Computed properties of Al4In2As5P (Cm)

Al4In2As5P was derived from InAs (F-43m) by replacing 16.7% of the As by P in an ordered pattern, then replacing 66.7% of the In by Al in an ordered pattern.

Our DFT code relaxed the cell in PBE, with our DFT code's soft PAW datasets, plane waves to 420 eV, Gaussian smearing of 0.02 eV. That geometry also served for the hybrid HSE06 (VASP). A copy was also relaxed with the machine-learned potential PET-OMat-S.

Computing times, on virtual CPUs of a shared Intel Xeon (Granite Rapids) server
Method | k-points | One run
PBE (our DFT code) | 4×4×4 | 2.5 min on 1 CPU
MS2 (VASP) | 4×4×4 | not given
HSE06 (VASP) | 2×2×2 | not given
PET-OMat-S | n/a | under 1 s on 1 CPU
One run is the wall time to compute the 12-atom cell from scratch, at fixed geometry with those k-points, plus any analysis of its bands, orbitals and charges, which differs between methods.

The formation energy's elemental references include orthorhombic P.

The crystal is monoclinic (Cm). Its primitive cell in extended XYZ format, in Å:
12
Lattice="-2.9176 -5.8415 -2.9176 2.9177 -5.8415 2.9177 -5.8263 2.9208 2.9086" pbc="T T T"
P -0.001 -0.159 -0.001
As -5.752 -5.762 -0.09
As -2.998 -8.682 0.074
As -2.975 -2.841 0.066
As 0 -6.005 0
As -2.843 -5.761 2.851
In -1.487 -4.412 -1.487
In 1.486 -4.406 1.486
Al -4.345 -4.383 1.431
Al -1.477 -7.304 1.481
Al -1.434 -1.429 1.431
Al -1.478 -4.35 4.392

At 0 K, PBE finds no imaginary vibration at the zone centre. Its PBE energy of mixing from In6As5P and Al6As5P in the Cm structure is +6 meV/atom.

Property | Method and value
Band gap (eV) | PBE gives 1.10, HSE06 gives 1.94
Formation energy (eV/atom) | PBE gives −0.415, PET-OMat-S gives −0.407
Volume per atom (Å³) | PBE gives 24.81, PET-OMat-S gives 24.85
Bulk modulus (GPa) | PBE gives 63, PET-OMat-S gives 63

In PBE the gap is direct in this ordered cell; the valence edge is mainly As p; the conduction edge is mainly Al s, As s and In s. The tight-binding model GFN1-xTB has no result, as it failed a test of convergence.